Hexagonal PrHfCo5 from first principles

The starting structure is that of LaNi5Sn (P63/mmc), with La replaced by Pr, Ni replaced by Co, and Sn replaced by Hf.

VASP relaxed the atoms and the lattice in PBE, with PBE PAW potentials (Co, Pr_3, Hf_pv), a 520 eV cutoff, Gaussian smearing of 0.1 eV and 6×6×2 k-points along the computed cell's own vectors. The spins are collinear and spin–orbit coupling is left out, so no moment has an orbital part. An atom's moment is the part within a sphere round it, so the atoms' moments needn't add up to the cell's. In a test, such moments on V to Ni lay typically 0.2 to 0.4 μB from measured ordered moments.

Computing times, on virtual CPUs of a shared server
Method | k-points | Work | Runs | Total CPU time
PBE (VASP) | 6×6×2 | 1 cell of 28 atoms, relaxed | 2 | 4.1 h
A total includes any relaxation, mostly from another method's geometry, and further runs for band edges, spin states, other properties or references, whose cells and meshes can differ.

The 4f electrons of Pr are frozen in the core, as in Pr³⁺, so no computed moment includes theirs. By Hund's rules the free ion has 3.2 μB, from spin and orbit together, and a crystal's field can lower that. The PBE formation energy is against the pure elements, each relaxed by the same method, and has no fitted corrections. In a test on known compounds, such values lay typically 0.05 eV per atom from measured enthalpies, and over 0.18 in one case of ten. It doesn't show whether the crystal is stable against other compounds.

The crystal is hexagonal (P63/mmc). Its 28-atom cell in JSON:
{"lattice_angstrom": [[4.8889, 0.0, 0.0], [-2.4444, 4.2339, 0.0], [0.0, 0.0, 20.0861]], "species": ["Co", "Co", "Co", "Co", "Co", "Co", "Co", "Co", "Co", "Co", "Co", "Co", "Co", "Co", "Co", "Co", "Co", "Co", "Co", "Co", "Pr", "Pr", "Pr", "Pr", "Hf", "Hf", "Hf", "Hf"], "fractional": [[0.1665, 0.3331, 0.8523], [0.6669, 0.8335, 0.8523], [0.1665, 0.8335, 0.8523], [0.8335, 0.6669, 0.1477], [0.3331, 0.1665, 0.1477], [0.8335, 0.1665, 0.1477], [0.8335, 0.6669, 0.3523], [0.3331, 0.1665, 0.3523], [0.8335, 0.1665, 0.3523], [0.1665, 0.3331, 0.6477], [0.6669, 0.8335, 0.6477], [0.1665, 0.8335, 0.6477], [0.6667, 0.3333, 0.4548], [0.3333, 0.6667, 0.5452], [0.3333, 0.6667, 0.9548], [0.6667, 0.3333, 0.0452], [0.6667, 0.3333, 0.25], [0.3333, 0.6667, 0.75], [0.0, 0.0, 0.75], [0.0, 0.0, 0.25], [0.6667, 0.3333, 0.75], [0.3333, 0.6667, 0.25], [0.0, 0.0, 0.0], [0.0, 0.0, 0.5], [0.6667, 0.3333, 0.9139], [0.3333, 0.6667, 0.0861], [0.3333, 0.6667, 0.4139], [0.6667, 0.3333, 0.5861]]}

Spin moments in μB, without the 4f electrons of Pr, in the same order of atoms:
PBE: 1.09 1.09 1.09 1.09 1.09 1.09 1.09 1.09 1.09 1.09 1.09 1.09 0.58 0.58 0.58 0.58 1.44 1.44 1.33 1.33 −0.15 −0.15 −0.13 −0.13 −0.33 −0.33 −0.33 −0.33

Net spin moment of the 28-atom cell, without the 4f electrons of Pr: PBE gives 17.87 μB
Formation energy: PBE gives −0.128 eV/atom
Volume: PBE gives 14.85 Å³ per atom

In PBE the state given has parallel spins, and no gap or one of under 0.1 eV. Its spins started with sizes of 2.5 μB on Co. The crystal was relaxed from a start with parallel spins. No other order was tried, so the true one is left open. The relaxation kept the symmetry of the atoms and their starting spins. Any distortions of under 0.02 Å were then averaged out.